Relaxed structures: MgZrPd2

Biaxial strain was applied to MgZrPd2 in the (100) plane. Positive strain is tensile. The atoms and the rest of the lattice relaxed, so that the only stress is the imposed one.

MgZrPd2 (Cmmm), relaxed in PBEsol (VASP):
{"group": "Cmmm", "cell": {"a": 6.623, "b": 13.619, "c": 2.99}, "sites": [["Mg", "4i", 0, 0.1298, 0], ["Pd", "4f", 0.25, 0.25, 0.5], ["Pd", "4h", 0.2326, 0, 0.5], ["Zr", "4i", 0, 0.3781, 0]]}

MgZrPd2 (Cmmm), +1.5% biaxial strain in the (100) plane, relaxed in r2SCAN (VASP):
{"group": "Cmmm", "cell": {"a": 6.557, "b": 13.865, "c": 3.071}, "sites": [["Mg", "4i", 0, 0.1282, 0], ["Pd", "4f", 0.25, 0.25, 0.5], ["Pd", "4h", 0.2397, 0, 0.5], ["Zr", "4i", 0, 0.3764, 0]]}

MgZrPd2 (Cmmm), +1.5% biaxial strain in the (100) plane, relaxed in PBEsol (VASP):
{"group": "Cmmm", "cell": {"a": 6.515, "b": 13.821, "c": 3.034}, "sites": [["Mg", "4i", 0, 0.1292, 0], ["Pd", "4f", 0.25, 0.25, 0.5], ["Pd", "4h", 0.2366, 0, 0.5], ["Zr", "4i", 0, 0.3774, 0]]}

MgZrPd2 (Cmmm), +3% biaxial strain in the (100) plane, relaxed in r2SCAN (VASP):
{"group": "Cmmm", "cell": {"a": 6.456, "b": 14.07, "c": 3.117}, "sites": [["Mg", "4i", 0, 0.1264, 0], ["Pd", "4f", 0.25, 0.25, 0.5], ["Pd", "4h", 0.2492, 0, 0.5], ["Zr", "4i", 0, 0.3746, 0]]}

MgZrPd2 (Cmmm), +3% biaxial strain in the (100) plane, relaxed in PBEsol (VASP):
{"group": "Cmmm", "cell": {"a": 6.412, "b": 14.026, "c": 3.079}, "sites": [["Mg", "4i", 0, 0.1274, 0], ["Pd", "4f", 0.25, 0.25, 0.5], ["Pd", "4h", 0.2454, 0, 0.5], ["Zr", "4i", 0, 0.3755, 0]]}

MgZrPd2 (Cmmm), +4.5% biaxial strain in the (100) plane, relaxed in r2SCAN (VASP) (doubtful):
{"group": "Cmmm", "cell": {"a": 6.349, "b": 14.275, "c": 3.162}, "sites": [["Mg", "4i", 0, 0.1264, 0], ["Pd", "4f", 0.25, 0.25, 0.5], ["Pd", "4h", 0.2474, 0.5, 0.5], ["Zr", "4i", 0, 0.3742, 0]]}

MgZrPd2 (Cmmm), +4.5% biaxial strain in the (100) plane, relaxed in PBEsol (VASP):
{"group": "Cmmm", "cell": {"a": 6.303, "b": 14.23, "c": 3.124}, "sites": [["Mg", "4i", 0, 0.1264, 0], ["Pd", "4f", 0.25, 0.25, 0.5], ["Pd", "4h", 0.2487, 0.5, 0.5], ["Zr", "4i", 0, 0.3744, 0]]}

MgZrPd2 (Cmmm), +4.5% biaxial strain in the (100) plane, other dimensions held, relaxed in r2SCAN (VASP):
{"group": "Cmmm", "cell": {"a": 6.657, "b": 14.275, "c": 3.162}, "sites": [["Mg", "4i", 0, 0.1221, 0], ["Pd", "4f", 0.25, 0.25, 0.5], ["Pd", "4h", 0.2272, 0.5, 0.5], ["Zr", "4i", 0, 0.3714, 0]]}

MgZrPd2 (Cmmm), +4.5% biaxial strain in the (100) plane, other dimensions held, relaxed in PBEsol (VASP):
{"group": "Cmmm", "cell": {"a": 6.627, "b": 14.23, "c": 3.124}, "sites": [["Mg", "4i", 0, 0.1219, 0], ["Pd", "4f", 0.25, 0.25, 0.5], ["Pd", "4h", 0.2268, 0.5, 0.5], ["Zr", "4i", 0, 0.371, 0]]}
